Zn2CrP2O9 (C2)

The starting structure is that of Zn2VP2O9 (I4cm), with V replaced by Cr.

VASP relaxed the atoms and the lattice in PBE+U, with PBE PAW potentials (O, P, Cr_pv, Zn), a 520 eV cutoff, Gaussian smearing of 0.05 eV, U = 3.7 eV on Cr d and 4×4×4 k-points along the computed cell's own vectors. r2SCAN was run once at that geometry, with no U, from the same starting spins. Its potential for Cr has the 3p shell in the core. The spins are collinear and spin–orbit coupling is left out, so no moment has an orbital part. An atom's moment is the part within a sphere round it, so the atoms' moments needn't add up to the cell's. In a test, such moments on V to Ni lay typically 0.2 to 0.4 μB from measured ordered moments. In a test, a search of spin orders like the one below ended with antiparallel spins for three in four known antiferromagnets, and with parallel ones for seven in eight ferromagnets.

Computing times, on virtual CPUs of a shared Intel Xeon server
Method | k-points | Work | Runs | Total CPU time
PBE+U (VASP) | 4×4×4 | 1 cell of 28 atoms, relaxed | 17 | 18 h
r2SCAN (VASP) | 4×4×4 | 1 cell of 28 atoms, fixed geometry | 1 | 3.8 h
A total includes any relaxation, mostly from another method's geometry, and further runs for band edges, spin states, other properties or references, whose cells and meshes can differ.

The PBE+U formation energy is against the pure elements, each relaxed by the same method but with no U on Cr. It includes the fitted corrections of Wang et al. (2021) that the Materials Project uses: −0.687 eV for each O and −1.999 eV for each Cr. In a test on known compounds, such values lay typically 0.05 eV per atom from measured enthalpies, and over 0.18 in one case of ten. It doesn't show whether the crystal is stable against other compounds.

Net spin moment of the 28-atom cell: PBE+U gives 4.00 μB, r2SCAN gives 4.00 μB
Formation energy: PBE+U gives −2.285 eV/atom
Volume: PBE+U gives 13.38 Å³ per atom

In PBE+U the state given has parallel spins, and a gap at the computed k-points. Its spins started with sizes of 4 μB on Cr. The crystal was first relaxed from a start with parallel spins, and one other pattern of signs was then tried at that geometry. The first state was taken further. The other had antiparallel spins that cancel, and lay 44 meV per atom of Cr above it. An order that wasn't tried may lie lower. While the symmetry was kept, the lowest of these states had partly filled d levels and no gap. So it was relaxed again with no symmetry, which lets the d orbitals fill otherwise. That lowered it by 12 meV per atom, and gave the structure and values here. The orders weren't compared again. Any distortions of under 0.02 Å were then averaged out. The crystal started in the space group I4cm and ended in C2. That change may belong to this one state at 0 K, and need not be seen in a sample.

The crystal is monoclinic, C2 (No. 5), with a = 12.741 Å, b = 9.230 Å, c = 8.959 Å, β = 134.6°. These and the sites are of the conventional cell, and the computed one has 28 atoms.

Element | Site | Position | Spin moment in PBE+U (μB) | Spin moment in r2SCAN (μB)
O | 2a | 0, 0.0679, 0 | −0.21 | −0.16
O | 4c | 0.1057, 0.2651, 0.5032 | 0.00 | 0.00
O | 4c | 0.1667, 0.8442, 0.0321 | −0.02 | −0.01
O | 4c | 0.3605, 0.8491, 0.0375 | −0.01 | 0.00
O | 4c | 0.1678, 0.3417, 0.3029 | −0.02 | −0.01
O | 2a | 0, 0.5620, 0 | −0.22 | −0.17
O | 4c | 0.1460, 0.0318, 0.7986 | 0.00 | 0.00
O | 4c | 0.3951, 0.2649, 0.2919 | 0.00 | 0.00
O | 4c | 0.3565, 0.0319, 0.5114 | 0.00 | 0.00
O | 4c | 0.1391, 0.8520, 0.3155 | −0.01 | 0.00
P | 4c | 0.1908, 0.3812, 0.4963 | 0.00 | 0.00
P | 4c | 0.3093, 0.3810, 0.1148 | 0.00 | 0.00
Cr | 2a | 0, 0.3831, 0 | 2.23 | 2.11
Cr | 2a | 0, 0.8888, 0 | 2.22 | 2.10
Zn | 4c | 0.1173, 0.2339, 0.7381 | 0.00 | 0.00
Zn | 4c | 0.3821, 0.2341, 0.5028 | 0.00 | 0.00